BaTi2O5 (Pmmn)

BaTi2O5 was modelled from CaTi2O5 (Pmmn) by replacing Ca by Ba.

How was it computed?
We optimised the atoms and lattice with plane-wave PBEsol in our DFT code, keeping the symmetry. We then ran G0W0@HSE06 (VASP) and AM05+U (VASP; U = 4.2 eV on Ti d) on the result.

Computing times, on virtual CPUs of a shared AMD EPYC server
Method | k-points | One run
PBEsol (our DFT code) | 7×2×5 | 32 s on 1 CPU
AM05+U (VASP) | 7×2×5 | not given
r2SCAN (our DFT code) | 7×2×5 | 72 s on 1 CPU
HSE06 (VASP) | 4×1×3 | not given
DSH (VASP) | 4×1×3 | not given
G0W0@HSE06 (VASP) | 3×1×2 | not given
evGW@r2SCAN (VASP) | 3×1×2 | not given
One run is the wall time to compute the 16-atom cell from scratch, at fixed geometry with those k-points, plus any analysis of its bands, orbitals and charges, which differs between methods. One run of DSH (VASP) leaves out the run for its permittivity.

The G0W0@HSE06 gap is rough, as its basis and k-mesh aren't fully converged.

Where are the atoms?
The crystal is orthorhombic, Pmmn (No. 59, origin choice 1), with a = 3.795 Å, b = 11.365 Å, c = 5.490 Å. Its sites are O 2b (0, 1/2, 0.447), 4e (0, 0.1752, 0.512), 4e (0, 0.3676, 0.895); Ba 2a (0, 0, 0.900); Ti 4e (0, 0.3469, 0.588). Ba has 8 O at 2.67 to 2.92 Å; Ti has 5 O at 1.70 to 2.00 Å.

What does the calculation predict?
Band gap (eV): PBEsol gives 3.13, G0W0@HSE06 gives 5.97, AM05+U gives 3.85
Formation energy (eV/atom): PBEsol gives −3.169
Volume per atom (Å³): PBEsol gives 14.80
Mean static permittivity: PBEsol gives 12.1
Bulk modulus (GPa): PBEsol gives 63
Harmonic-mean hole mass (m_e): PBEsol gives 1.97, AM05+U gives 2.09

In PBEsol the gap is direct; the valence edge is mainly O p; the conduction edge is mainly Ti d. evGW@r2SCAN tends to overestimate gaps. The self-consistent evGW@r2SCAN in the program VASP gives a band gap of 6.57 eV.

What has been measured?
A sample of this composition has been made, with a cell that fits C2 (Akashi et al., 2003).

What is known of its stability?
At 0 K, PBEsol finds it unstable, with imaginary vibration at the zone centre (down to 25i cm⁻¹).